Relaxed structures: NiAgCu2

In NiAgCu2, every Ni atom was replaced by Co or Pt. Each began in the structure of NiAgCu2, and the atoms and the lattice relaxed within its symmetry.

PtAgCu2 (R-3m), held on the lattice of NiAgCu2, relaxed in PBEsol (VASP):
{"group": "R-3m", "cell": {"a": 2.63, "c": 25.145}, "sites": [["Ag", "3a", 0, 0, 0], ["Cu", "6c", 0, 0, 0.2495], ["Pt", "3b", 0, 0, 0.5]]}
